Crystal record: RuCo2IrSi8 (Cmmm)

RuCo2IrSi8 was built from RuCo3Si8 (Cmmm; itself made from CoSi2 by substitution) by replacing 33.3% of the Co by Ir in an ordered pattern.

The geometry is from PBEsol (VASP, 450 eV cutoff) under symmetry constraints. Single-point runs followed with LAK (VASP). Values from the machine-learned potential MACE-MPA-0 follow a separate relaxation.

Computing times, on virtual CPUs of a shared server
Method | k-points | One run
PBEsol (VASP) | 5×5×8 | 2.8 min on 1 CPU
LAK (VASP) | 5×5×8 | 5.2 min on 4 CPUs
MACE-MPA-0 | n/a | under 1 s on 1 CPU
One run is the wall time to compute the 12-atom cell from scratch, at fixed geometry with those k-points, plus any analysis of its bands, orbitals and charges, which differs between methods.

A machine-learned potential finds that this structure, once disturbed, distorts and gains at least 41 meV per atom. The density of states is a broadened average over interpolated bands, and can be 20% or more from the value at the Fermi level itself. The properties listed below are for a state with no moment on Co.

data_RuCo2IrSi8
_symmetry_space_group_name_H-M 'Cmmm'
_symmetry_Int_Tables_number 65
_cell_length_a 7.547
_cell_length_b 11.533
_cell_length_c 3.771
_cell_angle_alpha 90
_cell_angle_beta 90
_cell_angle_gamma 90
loop_
_atom_site_label
_atom_site_fract_x
_atom_site_fract_y
_atom_site_fract_z
Si1 0 0.3651 0.5
Si2 0 0.1375 0.5
Si3 0.2524 0.1362 0
Ir1 0 0 0
Co1 0.25 0.25 0.5
Ru1 0 0.5 0

Property | PBEsol | MACE-MPA-0 | LAK
Formation energy (eV/atom) | −0.508 | −0.433 | n/a
Volume per atom (Å³) | 13.68 | 14.08 | n/a
Bulk modulus (GPa) | n/a | 169 | n/a
Density of states within 0.4 eV of E_F (states/eV per atom) | 0.38 | n/a | 0.32

It has no band gap in PBEsol.

At 0 K, MACE-MPA-0 finds it unstable, with imaginary vibration at the zone centre (down to 95i cm⁻¹).